Relaxed structures: SnSe

The outermost plane of Se on both faces of a (110) film of SnSe was replaced by S or Te. The film has 8 atoms in its cell. They relaxed, at the in-plane lattice that an earlier step gave it.

A (110) film of SnSe, about 8 Å thick, relaxed in PBEsol (VASP):
8
Lattice="4.2022 0 0 0 5.9428 0 0 0 19.3114" pbc="T T F"
Sn 2.101 2.971 6.534
Se 2.101 0 6.614
Se 0 2.971 8.344
Sn 0 0 8.421
Sn 2.101 2.971 10.89
Se 2.101 0 10.968
Se 0 2.971 12.697
Sn 0 0 12.778

A (110) film of SnSe, about 8 Å thick, with S for the outermost Se, relaxed in PBEsol (VASP):
8
Lattice="4.2022 0 0 0 5.9428 0 0 0 19.243" pbc="T T F"
Sn 2.101 2.971 6.483
S 2.101 0 6.731
Se 0 2.971 8.275
Sn 0 0 8.36
Sn 2.101 2.971 10.883
Se 2.101 0 10.968
S 0 2.971 12.512
Sn 0 0 12.76

A (110) film of SnSe, about 8 Å thick, with Te for the outermost Se, relaxed in PBEsol (VASP):
8
Lattice="4.2022 0 0 0 5.9428 0 0 0 19.243" pbc="T T F"
Te 2.101 0 6.214
Sn 2.101 2.971 6.672
Sn 0 0 8.318
Se 0 2.971 8.511
Se 2.101 0 10.732
Sn 2.101 2.971 10.925
Sn 0 0 12.571
Te 0 2.971 13.029
